Trigonal MnNbVO6 from first principles

The starting structure is that of PbNb2O6 (R3), with Pb replaced by Mn, and the Nb on one of its sites replaced by V.

Method
VASP relaxed the atoms and the lattice in PBE+U, with PBE PAW potentials (O, V_pv, Mn_pv, Nb_pv), a 520 eV cutoff, Gaussian smearing of 0.05 eV, U = 3.25 eV on V d, U = 3.9 eV on Mn d and 3×3×3 k-points along the computed cell's own vectors. r2SCAN was run once at that geometry, with no U, from the same starting spins. The spins are collinear and spin–orbit coupling is left out, so no moment has an orbital part. An atom's moment is the part within a sphere round it, so the atoms' moments needn't add up to the cell's. In a test, such moments on V to Ni lay typically 0.2 to 0.4 μB from measured ordered moments. In a test, a search of spin orders like the one below ended with antiparallel spins for three in four known antiferromagnets, and with parallel ones for seven in eight ferromagnets.

Computing times, on virtual CPUs of a shared server
Method | k-points | Work | Runs | Total CPU time
PBE+U (VASP) | 3×3×3 | 1 cell of 27 atoms, relaxed | 8 | 1.8 h
r2SCAN (VASP) | 3×3×3 | 1 cell of 27 atoms, fixed geometry | 1 | 42 min
A total includes any relaxation, mostly from another method's geometry, and further runs for band edges, spin states, other properties or references, whose cells and meshes can differ.

A machine-learned potential finds that the relaxed structure, once disturbed, distorts and gains about 50 meV per atom or more. The PBE+U formation energy is against the pure elements, each relaxed by the same method but with no U on V or Mn. It includes the fitted corrections of Wang et al. (2021) that the Materials Project uses: −0.687 eV for each O, −1.700 eV for each V and −1.668 eV for each Mn. In a test on known compounds, such values lay typically 0.05 eV per atom from measured enthalpies, and over 0.18 in one case of ten. It doesn't show whether the crystal is stable against other compounds.

Structure
The crystal is trigonal (R3). Its 27-atom cell in POSCAR format:
MnNbVO6
1.0
5.1218 2.9571 3.9191
-5.1218 2.9571 3.9191
0 -5.9141 3.9191
O V Mn Nb
18 3 3 3
Direct
0.5955 0.0507 0.3249
0.3249 0.5955 0.0507
0.0507 0.3249 0.5955
0.0561 0.5995 0.3126
0.3126 0.0561 0.5995
0.5995 0.3126 0.0561
0.2327 0.2233 0.9531
0.9531 0.2327 0.2233
0.2233 0.9531 0.2327
0.9517 0.9387 0.4874
0.4874 0.9517 0.9387
0.9387 0.4874 0.9517
0.4309 0.415 0.7254
0.7254 0.4309 0.415
0.415 0.7254 0.4309
0.7208 0.7047 0.1598
0.1598 0.7208 0.7047
0.7047 0.1598 0.7208
0.865 0.5016 0.2013
0.2013 0.865 0.5016
0.5016 0.2013 0.865
0.0261 0.0261 0.0261
0.5972 0.5972 0.5972
0.2655 0.2655 0.2655
0.463 0.8011 0.1566
0.1566 0.463 0.8011
0.8011 0.1566 0.463

Spin moments in μB, in the same order of atoms:
PBE+U: 0.00 0.00 0.00 −0.01 −0.01 −0.01 0.00 0.00 0.00 0.00 0.00 0.00 0.00 0.00 0.00 0.00 0.00 0.00 0.05 0.05 0.05 4.60 4.54 −4.65 0.02 0.02 0.02
r2SCAN: 0.00 0.00 0.00 −0.01 −0.01 −0.01 0.00 0.00 0.00 0.00 0.00 0.00 0.01 0.01 0.01 0.00 0.00 0.00 0.07 0.07 0.07 4.51 4.41 −4.58 0.02 0.02 0.02

Results
Property | Method and value
Net spin moment of the 27-atom cell | PBE+U gives 5.00 μB, r2SCAN gives 5.00 μB
Formation energy | PBE+U gives −2.424 eV/atom
Volume | PBE+U gives 13.19 Å³ per atom

In PBE+U the state given has antiparallel spins that don't cancel, and a gap at the computed k-points. Its spins started with sizes of 5 μB on Mn. The crystal was first relaxed from a start with parallel spins, and two other patterns of signs were then tried at that geometry. The lower lay 6 meV per atom of Mn below the first state, so it was relaxed in its turn and is the one given. The first had parallel spins, with a net moment of 15.00 μB for this cell. So small a difference leaves the true order open. The relaxation kept the symmetry of the atoms and their starting spins. Any distortions of under 0.02 Å were then averaged out.